Relaxed structures: Sc2Ti2Sn2O

Films of Sc2Ti2Sn2O with (100) faces were cut to different thicknesses. Each has the bulk's composition, and bare surfaces. Indices refer to the conventional cell of the ordered crystal (I4/mmm). The in-plane lattice was held at the bulk's, and all atoms relaxed.

Sc2Ti2Sn2O (I4/mmm), relaxed in PBEsol:
{"group": "I4/mmm", "cell": {"a": 4.115, "c": 14.762}, "sites": [["O", "2a", 0, 0, 0], ["Sc", "4e", 0, 0, 0.1583], ["Sn", "4e", 0, 0, 0.3593], ["Ti", "4c", 0, 0.5, 0]]}

The (100) surface of Sc2Ti2Sn2O (I4/mmm), 4.1 Å film, relaxed in r2SCAN:
14
Lattice="14.9189 0 0 0 4.1528 0 0 0 15.0573" pbc="T T F"
Ti 0 0 6.199
Sn 2.169 2.076 6.198
Sn 12.75 2.076 6.198
O 7.459 2.076 6.658
Sc 5.252 2.076 6.816
Sc 9.667 2.076 6.816
Ti 7.459 0 7.067
Ti 0 2.076 7.991
Sc 2.207 0 8.242
Sc 12.712 0 8.242
O 0 0 8.399
Sn 5.291 0 8.859
Sn 9.628 0 8.859
Ti 7.459 2.076 8.858

The (100) surface of Sc2Ti2Sn2O (I4/mmm), 4.1 Å film, relaxed in PBEsol:
14
Lattice="14.7608 0 0 0 4.1151 0 0 0 15.0573" pbc="T T F"
Ti 0 0 6.21
Sn 2.163 2.058 6.183
Sn 12.598 2.058 6.183
O 7.38 2.058 6.666
Sc 5.196 2.058 6.857
Sc 9.565 2.058 6.857
Ti 7.38 0 7.094
Ti 0 2.058 7.963
Sc 2.185 0 8.201
Sc 12.576 0 8.201
O 0 0 8.392
Ti 7.38 2.058 8.848
Sn 5.218 0 8.874
Sn 9.543 0 8.874

The (100) surface of Sc2Ti2Sn2O (I4/mmm), 6.2 Å film, relaxed in r2SCAN:
21
Lattice="14.9189 0 0 0 4.1528 0 0 0 17.1146" pbc="T T F"
O 7.459 2.076 6.339
Sn 2.073 2.076 6.388
Sn 12.846 2.076 6.388
Ti 0 0 6.547
Sc 5.24 2.076 6.492
Sc 9.679 2.076 6.492
Ti 7.459 0 6.664
O 0 0 8.557
Sc 2.398 0 8.557
Sn 5.372 0 8.557
Sn 9.547 0 8.557
Sc 12.521 0 8.557
Ti 0 2.076 8.557
Ti 7.459 2.076 8.557
Ti 7.459 0 10.451
Ti 0 0 10.567
Sc 5.24 2.076 10.622
Sc 9.679 2.076 10.622
Sn 2.073 2.076 10.727
Sn 12.846 2.076 10.727
O 7.459 2.076 10.775

The (100) surface of Sc2Ti2Sn2O (I4/mmm), 6.2 Å film, relaxed in PBEsol:
21
Lattice="14.7608 0 0 0 4.1151 0 0 0 17.1146" pbc="T T F"
O 7.38 2.058 6.347
Sn 2.063 2.058 6.411
Sn 12.698 2.058 6.411
Sc 5.183 2.058 6.533
Sc 9.578 2.058 6.533
Ti 0 0 6.57
Ti 7.38 0 6.668
O 0 0 8.557
Sc 2.365 0 8.557
Sn 5.306 0 8.557
Sn 9.455 0 8.557
Sc 12.396 0 8.557
Ti 0 2.058 8.557
Ti 7.38 2.058 8.557
Ti 7.38 0 10.446
Ti 0 0 10.545
Sc 5.183 2.058 10.581
Sc 9.578 2.058 10.581
Sn 2.063 2.058 10.703
Sn 12.698 2.058 10.703
O 7.38 2.058 10.767

The (100) surface of Sc2Ti2Sn2O (I4/mmm), 8.2 Å film, relaxed in r2SCAN:
28
Lattice="14.9189 0 0 0 4.1528 0 0 0 19.1719" pbc="T T F"
Sn 2.072 2.076 6.247
Sn 12.847 2.076 6.247
Ti 0 0 6.401
O 7.459 2.076 6.501
Sc 5.254 2.076 6.645
Sc 9.664 2.076 6.645
Ti 7.459 0 6.858
O 0 0 8.394
Sc 2.37 0 8.353
Sc 12.549 0 8.353
Ti 0 2.076 8.454
Sn 5.348 0 8.682
Sn 9.571 0 8.682
Ti 7.459 2.076 8.714
Ti 0 0 10.458
Sn 2.111 2.076 10.49
Sn 12.807 2.076 10.49
Ti 7.459 0 10.718
Sc 5.089 2.076 10.819
O 7.459 2.076 10.778
Sc 9.829 2.076 10.819
Ti 0 2.076 12.314
Sc 2.205 0 12.527
Sc 12.714 0 12.527
O 0 0 12.671
Ti 7.459 2.076 12.77
Sn 5.388 0 12.925
Sn 9.531 0 12.925

The (100) surface of Sc2Ti2Sn2O (I4/mmm), 8.2 Å film, relaxed in PBEsol:
28
Lattice="14.7608 0 0 0 4.1151 0 0 0 19.1719" pbc="T T F"
Sn 2.075 2.058 6.236
Sn 12.686 2.058 6.236
Ti 0 0 6.367
O 7.38 2.058 6.559
Sc 5.183 2.058 6.746
Sc 9.578 2.058 6.746
Ti 7.38 0 6.911
Sc 2.344 0 8.32
Sc 12.417 0 8.32
O 0 0 8.355
Ti 0 2.058 8.378
Sn 5.286 0 8.748
Sn 9.475 0 8.748
Ti 7.38 2.058 8.769
Ti 0 0 10.403
Sn 2.095 2.058 10.424
Sn 12.666 2.058 10.424
Ti 7.38 0 10.794
O 7.38 2.058 10.817
Sc 5.036 2.058 10.852
Sc 9.724 2.058 10.852
Ti 0 2.058 12.261
Sc 2.198 0 12.426
Sc 12.563 0 12.426
O 0 0 12.612
Ti 7.38 2.058 12.805
Sn 5.306 0 12.936
Sn 9.455 0 12.936

The (100) surface of Sc2Ti2Sn2O (I4/mmm), 10.3 Å film, relaxed in r2SCAN:
35
Lattice="14.9189 0 0 0 4.1528 0 0 0 21.2293" pbc="T T F"
Sn 2.04 2.076 6.34
Sn 12.879 2.076 6.34
O 7.459 2.076 6.389
Ti 0 0 6.546
Sc 5.213 2.076 6.519
Sc 9.706 2.076 6.519
Ti 7.459 0 6.67
O 0 0 8.533
Sc 2.378 0 8.473
Sn 5.364 0 8.528
Sn 9.555 0 8.528
Sc 12.541 0 8.473
Ti 0 2.076 8.644
Ti 7.459 2.076 8.58
Ti 0 0 10.615
Ti 7.459 0 10.615
Sn 2.118 2.076 10.615
Sc 5.115 2.076 10.615
O 7.459 2.076 10.615
Sc 9.804 2.076 10.615
Sn 12.801 2.076 10.615
Ti 0 2.076 12.585
Ti 7.459 2.076 12.649
O 0 0 12.696
Sn 5.364 0 12.701
Sn 9.555 0 12.701
Sc 2.378 0 12.756
Sc 12.541 0 12.756
Ti 7.459 0 14.56
Ti 0 0 14.683
Sc 5.213 2.076 14.71
Sc 9.706 2.076 14.71
O 7.459 2.076 14.84
Sn 2.04 2.076 14.889
Sn 12.879 2.076 14.889

The (100) surface of Sc2Ti2Sn2O (I4/mmm), 10.3 Å film, relaxed in PBEsol:
35
Lattice="14.7608 0 0 0 4.1151 0 0 0 21.2293" pbc="T T F"
Sn 2.036 2.058 6.379
O 7.38 2.058 6.382
Sn 12.725 2.058 6.379
Ti 0 0 6.569
Sc 5.158 2.058 6.571
Sc 9.603 2.058 6.571
Ti 7.38 0 6.677
Sc 2.345 0 8.503
Sc 12.416 0 8.503
O 0 0 8.553
Sn 5.304 0 8.551
Sn 9.457 0 8.551
Ti 0 2.058 8.625
Ti 7.38 2.058 8.578
Ti 0 0 10.615
Ti 7.38 0 10.615
Sn 2.097 2.058 10.615
Sc 5.071 2.058 10.615
O 7.38 2.058 10.615
Sc 9.69 2.058 10.615
Sn 12.663 2.058 10.615
Ti 0 2.058 12.605
O 0 0 12.676
Sc 2.345 0 12.726
Sn 5.304 0 12.679
Sn 9.457 0 12.679
Sc 12.416 0 12.726
Ti 7.38 2.058 12.651
Ti 7.38 0 14.552
Ti 0 0 14.66
Sc 5.158 2.058 14.658
Sc 9.603 2.058 14.658
O 7.38 2.058 14.847
Sn 2.036 2.058 14.851
Sn 12.725 2.058 14.851
